Relaxed structures: Ti3CrCN3

One point defect at a time was put into Ti3CrCN3: N-on-C antisite; N vacancy (site 2 of 3). The perfect cell has 32 atoms. Its lattice was held, and the atoms relaxed.

A neutral N-on-C antisite in Ti3CrCN3 (R3m), 32-atom cell, spin-polarized, relaxed in PBEsol:
{"group": "R3m", "cell": {"a": 5.972, "c": 28.632}, "sites": [["C", "9b", 0.1667, 0.3334, 0.7072], ["Cr", "3a", 0, 0, 0.2493], ["Cr", "9b", 0.0002, 0.5001, 0.2495], ["N", "3a", 0, 0, 0.1268], ["N", "3a", 0, 0, 0.3739], ["N", "3a", 0, 0, 0.6219], ["N", "3a", 0, 0, 0.8773], ["N", "9b", 0.0006, 0.5003, 0.1271], ["N", "9b", 0.1668, 0.3336, 0.2106], ["N", "9b", 0.1671, 0.3342, 0.9548], ["Ti", "3a", 0, 0, 0.5028], ["Ti", "3a", 0, 0, 0.7502], ["Ti", "3a", 0, 0, 0.9978], ["Ti", "9b", 0.001, 0.5005, 0.7499], ["Ti", "9b", 0.1671, 0.3341, 0.836], ["Ti", "9b", 0.1673, 0.3346, 0.3315]]}

A neutral N vacancy (site 2 of 3) in Ti3CrCN3 (R3m), 32-atom cell, spin-polarized, relaxed in PBEsol:
{"group": "R3m", "cell": {"a": 5.972, "c": 28.632}, "sites": [["C", "3a", 0, 0, 0.3738], ["C", "9b", 0.0004, 0.5002, 0.3738], ["Cr", "3a", 0, 0, 0.2494], ["Cr", "9b", 0.0034, 0.5017, 0.2513], ["N", "3a", 0, 0, 0.1275], ["N", "3a", 0, 0, 0.6199], ["N", "9b", 0.0006, 0.5003, 0.8771], ["N", "9b", 0.0029, 0.5015, 0.6204], ["N", "9b", 0.1672, 0.3344, 0.461], ["Ti", "3a", 0, 0, 0.5037], ["Ti", "3a", 0, 0, 0.7502], ["Ti", "3a", 0, 0, 0.9978], ["Ti", "9b", 0.0016, 0.5008, 0.9975], ["Ti", "9b", 0.1672, 0.3344, 0.0837], ["Ti", "9b", 0.1712, 0.3425, 0.8353]]}
